Relaxed structures: FeSi2

In FeSi2, one Fe atom in 8 was replaced by Ru or Os. All runs used one cell of 24 atoms, in which the atoms and the lattice relaxed.

FeSi2 (P4/mmm), relaxed in LDA (VASP):
{"group": "P4/mmm", "cell": {"a": 2.668, "c": 5.077}, "sites": [["Fe", "1a", 0, 0, 0], ["Si", "2h", 0.5, 0.5, 0.2714]]}

FeSi2 (P4/mmm), relaxed in TM (VASP):
{"group": "P4/mmm", "cell": {"a": 2.665, "c": 5.118}, "sites": [["Fe", "1a", 0, 0, 0], ["Si", "2h", 0.5, 0.5, 0.2732]]}

Ru substituting for Fe in FeSi2 (P4/mmm), 1 in 8, relaxed in r2SCAN (our DFT code):
{"group": "I4/mmm", "cell": {"a": 7.656, "c": 10.234}, "sites": [["Fe", "2b", 0, 0, 0.5], ["Fe", "4c", 0, 0.5, 0], ["Fe", "8h", 0.2481, 0.2481, 0.5], ["Ru", "2a", 0, 0, 0], ["Si", "16n", 0, 0.2491, 0.3655], ["Si", "16n", 0, 0.2587, 0.1377]]}

Ru substituting for Fe in FeSi2 (P4/mmm), 1 in 8, relaxed in PBEsol (our DFT code):
{"group": "I4/mmm", "cell": {"a": 7.641, "c": 10.238}, "sites": [["Fe", "2b", 0, 0, 0.5], ["Fe", "4c", 0, 0.5, 0], ["Fe", "8h", 0.2484, 0.2484, 0.5], ["Ru", "2a", 0, 0, 0], ["Si", "16n", 0, 0.2489, 0.3653], ["Si", "16n", 0, 0.2584, 0.1382]]}

Ru substituting for Fe in FeSi2 (P4/mmm), 1 in 8, relaxed in LDA (VASP):
{"group": "I4/mmm", "cell": {"a": 7.613, "c": 10.188}, "sites": [["Fe", "2b", 0, 0, 0.5], ["Fe", "4c", 0, 0.5, 0], ["Fe", "8h", 0.2484, 0.2484, 0.5], ["Ru", "2a", 0, 0, 0], ["Si", "16n", 0, 0.2489, 0.3655], ["Si", "16n", 0, 0.2586, 0.138]]}

Ru substituting for Fe in FeSi2 (P4/mmm), 1 in 8, relaxed in TM (VASP):
{"group": "I4/mmm", "cell": {"a": 7.609, "c": 10.264}, "sites": [["Fe", "2b", 0, 0, 0.5], ["Fe", "4c", 0, 0.5, 0], ["Fe", "8h", 0.2482, 0.2482, 0.5], ["Ru", "2a", 0, 0, 0], ["Si", "16n", 0, 0.2489, 0.3646], ["Si", "16n", 0, 0.2586, 0.1389]]}

Ru substituting for Fe in FeSi2 (P4/mmm), 1 in 8, relaxed in r2SCAN+rVV10 (our DFT code):
{"group": "I4/mmm", "cell": {"a": 7.641, "c": 10.227}, "sites": [["Fe", "2b", 0, 0, 0.5], ["Fe", "4c", 0, 0.5, 0], ["Fe", "8h", 0.2481, 0.2481, 0.5], ["Ru", "2a", 0, 0, 0], ["Si", "16n", 0, 0.2491, 0.3654], ["Si", "16n", 0, 0.2587, 0.1378]]}

Ru substituting for Fe in FeSi2 (P4/mmm), 1 in 8, relaxed in HSE06 (our DFT code):
{"group": "I4/mmm", "cell": {"a": 7.581, "c": 10.254}, "sites": [["Fe", "2b", 0, 0, 0.5], ["Fe", "4c", 0, 0.5, 0], ["Fe", "8h", 0.2475, 0.2475, 0.5], ["Ru", "2a", 0, 0, 0], ["Si", "16n", 0, 0.2491, 0.3653], ["Si", "16n", 0, 0.2583, 0.138]]}

Os substituting for Fe in FeSi2 (P4/mmm), 1 in 8, relaxed in r2SCAN (our DFT code):
{"group": "I4/mmm", "cell": {"a": 7.672, "c": 10.232}, "sites": [["Fe", "2b", 0, 0, 0.5], ["Fe", "4c", 0, 0.5, 0], ["Fe", "8h", 0.2475, 0.2475, 0.5], ["Os", "2a", 0, 0, 0], ["Si", "16n", 0, 0.2488, 0.3656], ["Si", "16n", 0, 0.2603, 0.1379]]}

Os substituting for Fe in FeSi2 (P4/mmm), 1 in 8, relaxed in PBEsol (our DFT code):
{"group": "I4/mmm", "cell": {"a": 7.657, "c": 10.239}, "sites": [["Fe", "2b", 0, 0, 0.5], ["Fe", "4c", 0, 0.5, 0], ["Fe", "8h", 0.2478, 0.2478, 0.5], ["Os", "2a", 0, 0, 0], ["Si", "16n", 0, 0.2485, 0.3655], ["Si", "16n", 0, 0.2601, 0.1384]]}

Os substituting for Fe in FeSi2 (P4/mmm), 1 in 8, relaxed in LDA (VASP):
{"group": "I4/mmm", "cell": {"a": 7.632, "c": 10.191}, "sites": [["Fe", "2b", 0, 0, 0.5], ["Fe", "4c", 0, 0.5, 0], ["Fe", "8h", 0.2476, 0.2476, 0.5], ["Os", "2a", 0, 0, 0], ["Si", "16n", 0, 0.2485, 0.3657], ["Si", "16n", 0, 0.2606, 0.1384]]}

Os substituting for Fe in FeSi2 (P4/mmm), 1 in 8, relaxed in TM (VASP):
{"group": "I4/mmm", "cell": {"a": 7.624, "c": 10.262}, "sites": [["Fe", "2b", 0, 0, 0.5], ["Fe", "4c", 0, 0.5, 0], ["Fe", "8h", 0.2477, 0.2477, 0.5], ["Os", "2a", 0, 0, 0], ["Si", "16n", 0, 0.2486, 0.3647], ["Si", "16n", 0, 0.2601, 0.1391]]}

Os substituting for Fe in FeSi2 (P4/mmm), 1 in 8, relaxed in r2SCAN+rVV10 (our DFT code):
{"group": "I4/mmm", "cell": {"a": 7.657, "c": 10.224}, "sites": [["Fe", "2b", 0, 0, 0.5], ["Fe", "4c", 0, 0.5, 0], ["Fe", "8h", 0.2475, 0.2475, 0.5], ["Os", "2a", 0, 0, 0], ["Si", "16n", 0, 0.2488, 0.3655], ["Si", "16n", 0, 0.2603, 0.138]]}

Os substituting for Fe in FeSi2 (P4/mmm), 1 in 8, relaxed in HSE06 (our DFT code):
{"group": "I4/mmm", "cell": {"a": 7.6, "c": 10.253}, "sites": [["Fe", "2b", 0, 0, 0.5], ["Fe", "4c", 0, 0.5, 0], ["Fe", "8h", 0.2467, 0.2467, 0.5], ["Os", "2a", 0, 0, 0], ["Si", "16n", 0, 0.2488, 0.3655], ["Si", "16n", 0, 0.2601, 0.1382]]}
